Relaxed structures: Cd8S6SeTe

In Cd8S6SeTe, every Cd atom was replaced by Zn or Hg. Each began in the structure of Cd8S6SeTe, and the atoms and the lattice relaxed within its symmetry.

Cd8S6SeTe (R3m), relaxed in PBEsol:
{"group": "R3m", "cell": {"a": 4.193, "c": 82.503}, "sites": [["Cd", "3a", 0, 0, 0.1269], ["Cd", "3a", 0, 0, 0.2472], ["Cd", "3a", 0, 0, 0.38], ["Cd", "3a", 0, 0, 0.5004], ["Cd", "3a", 0, 0, 0.6206], ["Cd", "3a", 0, 0, 0.7535], ["Cd", "3a", 0, 0, 0.8738], ["Cd", "3a", 0, 0, 0.9972], ["S", "3a", 0, 0, 0.0963], ["S", "3a", 0, 0, 0.2166], ["S", "3a", 0, 0, 0.4697], ["S", "3a", 0, 0, 0.5901], ["S", "3a", 0, 0, 0.7228], ["S", "3a", 0, 0, 0.8432], ["Se", "3a", 0, 0, 0.9657], ["Te", "3a", 0, 0, 0.346]]}

Zn8S6SeTe (R3m), relaxed in PBEsol:
{"group": "R3m", "cell": {"a": 3.875, "c": 76.039}, "sites": [["S", "3a", 0, 0, 0.1568], ["S", "3a", 0, 0, 0.277], ["S", "3a", 0, 0, 0.4099], ["S", "3a", 0, 0, 0.5302], ["S", "3a", 0, 0, 0.7833], ["S", "3a", 0, 0, 0.9036], ["Se", "3a", 0, 0, 0.0345], ["Te", "3a", 0, 0, 0.6543], ["Zn", "3a", 0, 0, 0.0028], ["Zn", "3a", 0, 0, 0.1262], ["Zn", "3a", 0, 0, 0.2465], ["Zn", "3a", 0, 0, 0.3795], ["Zn", "3a", 0, 0, 0.4996], ["Zn", "3a", 0, 0, 0.62], ["Zn", "3a", 0, 0, 0.7528], ["Zn", "3a", 0, 0, 0.8731]]}

Hg8S6SeTe (R3m), relaxed in PBEsol:
{"group": "R3m", "cell": {"a": 4.225, "c": 83.257}, "sites": [["Hg", "3a", 0, 0, 0.1269], ["Hg", "3a", 0, 0, 0.2473], ["Hg", "3a", 0, 0, 0.3798], ["Hg", "3a", 0, 0, 0.5004], ["Hg", "3a", 0, 0, 0.6206], ["Hg", "3a", 0, 0, 0.7535], ["Hg", "3a", 0, 0, 0.8738], ["Hg", "3a", 0, 0, 0.9972], ["S", "3a", 0, 0, 0.0962], ["S", "3a", 0, 0, 0.2167], ["S", "3a", 0, 0, 0.4697], ["S", "3a", 0, 0, 0.5903], ["S", "3a", 0, 0, 0.7227], ["S", "3a", 0, 0, 0.8432], ["Se", "3a", 0, 0, 0.966], ["Te", "3a", 0, 0, 0.3459]]}

Hg8S6SeTe (R3m), held on the lattice of Cd8S6SeTe, relaxed in r2SCAN:
{"group": "R3m", "cell": {"a": 4.236, "c": 83.147}, "sites": [["Hg", "3a", 0, 0, 0.127], ["Hg", "3a", 0, 0, 0.2473], ["Hg", "3a", 0, 0, 0.3799], ["Hg", "3a", 0, 0, 0.5004], ["Hg", "3a", 0, 0, 0.6206], ["Hg", "3a", 0, 0, 0.7536], ["Hg", "3a", 0, 0, 0.8738], ["Hg", "3a", 0, 0, 0.9972], ["S", "3a", 0, 0, 0.0962], ["S", "3a", 0, 0, 0.2166], ["S", "3a", 0, 0, 0.4696], ["S", "3a", 0, 0, 0.5901], ["S", "3a", 0, 0, 0.7227], ["S", "3a", 0, 0, 0.8431], ["Se", "3a", 0, 0, 0.9659], ["Te", "3a", 0, 0, 0.346]]}

Hg8S6SeTe (R3m), held on the lattice of Cd8S6SeTe, relaxed in PBEsol:
{"group": "R3m", "cell": {"a": 4.193, "c": 82.504}, "sites": [["Hg", "3a", 0, 0, 0.127], ["Hg", "3a", 0, 0, 0.2472], ["Hg", "3a", 0, 0, 0.38], ["Hg", "3a", 0, 0, 0.5004], ["Hg", "3a", 0, 0, 0.6205], ["Hg", "3a", 0, 0, 0.7536], ["Hg", "3a", 0, 0, 0.8738], ["Hg", "3a", 0, 0, 0.9972], ["S", "3a", 0, 0, 0.0962], ["S", "3a", 0, 0, 0.2166], ["S", "3a", 0, 0, 0.4696], ["S", "3a", 0, 0, 0.5901], ["S", "3a", 0, 0, 0.7227], ["S", "3a", 0, 0, 0.8431], ["Se", "3a", 0, 0, 0.9659], ["Te", "3a", 0, 0, 0.3461]]}
